Relaxed structures: Pd2Au5Ag2

In Pd2Au5Ag2, a fraction x of the Ag atoms was replaced by Hg. Every composition used one cell of 9 atoms with 2 of these sites, and the atoms and the lattice relaxed.

Pd2Au5Ag2 (C2/m), relaxed in PBEsol (VASP):
{"group": "C2/m", "cell": {"a": 8.959, "b": 4.051, "c": 8.5, "beta": 108.19}, "sites": [["Ag", "4i", 0.0017, 0, 0.669], ["Au", "2a", 0, 0, 0], ["Au", "4i", 0.1657, 0.5, 0.2173], ["Au", "4i", 0.1673, 0.5, 0.5581], ["Pd", "4i", 0.1683, 0.5, 0.8905]]}

Pd2Au5Ag2 (C2/m), relaxed in SOGGA (VASP):
{"group": "C2/m", "cell": {"a": 8.92, "b": 4.03, "c": 8.46, "beta": 108.24}, "sites": [["Ag", "4i", 0.0016, 0, 0.6689], ["Au", "2a", 0, 0, 0], ["Au", "4i", 0.1657, 0.5, 0.2175], ["Au", "4i", 0.1673, 0.5, 0.558], ["Pd", "4i", 0.1683, 0.5, 0.8905]]}

Pd2Au5AgHg (Cm), relaxed in PBEsol (VASP):
{"group": "Cm", "cell": {"a": 9.089, "b": 4.094, "c": 8.539, "beta": 109.11}, "sites": [["Ag", "2a", 0.0043, 0, 0.6714], ["Au", "2a", 0.1631, 0.5, 0.2129], ["Au", "2a", 0.1699, 0.5, 0.5621], ["Au", "2a", 0.3323, 0, 0.447], ["Au", "2a", 0.3358, 0, 0.7842], ["Au", "2a", 0.4999, 0.5, 0.9953], ["Hg", "2a", 0.4947, 0.5, 0.3281], ["Pd", "2a", 0.1695, 0.5, 0.8902], ["Pd", "2a", 0.3306, 0, 0.1089]]}

Pd2Au5AgHg (Cm), relaxed in SOGGA (VASP):
{"group": "Cm", "cell": {"a": 9.043, "b": 4.071, "c": 8.503, "beta": 109.09}, "sites": [["Ag", "2a", 0.0042, 0, 0.6713], ["Au", "2a", 0.1632, 0.5, 0.2134], ["Au", "2a", 0.1698, 0.5, 0.5619], ["Au", "2a", 0.3325, 0, 0.4468], ["Au", "2a", 0.3357, 0, 0.7839], ["Au", "2a", 0.4998, 0.5, 0.9955], ["Hg", "2a", 0.495, 0.5, 0.3284], ["Pd", "2a", 0.1692, 0.5, 0.8902], ["Pd", "2a", 0.3305, 0, 0.1087]]}

Pd2Au5Hg2 (C2/m), relaxed in PBEsol (VASP):
{"group": "C2/m", "cell": {"a": 9.171, "b": 4.058, "c": 8.773, "beta": 109.39}, "sites": [["Au", "2a", 0, 0, 0], ["Au", "4i", 0.1638, 0.5, 0.2115], ["Au", "4i", 0.1694, 0.5, 0.5579], ["Hg", "4i", 0.0059, 0, 0.6768], ["Pd", "4i", 0.1692, 0.5, 0.8912]]}

Pd2Au5Hg2 (C2/m), relaxed in SOGGA (VASP):
{"group": "C2/m", "cell": {"a": 9.123, "b": 4.04, "c": 8.717, "beta": 109.34}, "sites": [["Au", "2a", 0, 0, 0], ["Au", "4i", 0.1636, 0.5, 0.2122], ["Au", "4i", 0.1693, 0.5, 0.5578], ["Hg", "4i", 0.0058, 0, 0.6764], ["Pd", "4i", 0.1693, 0.5, 0.8914]]}
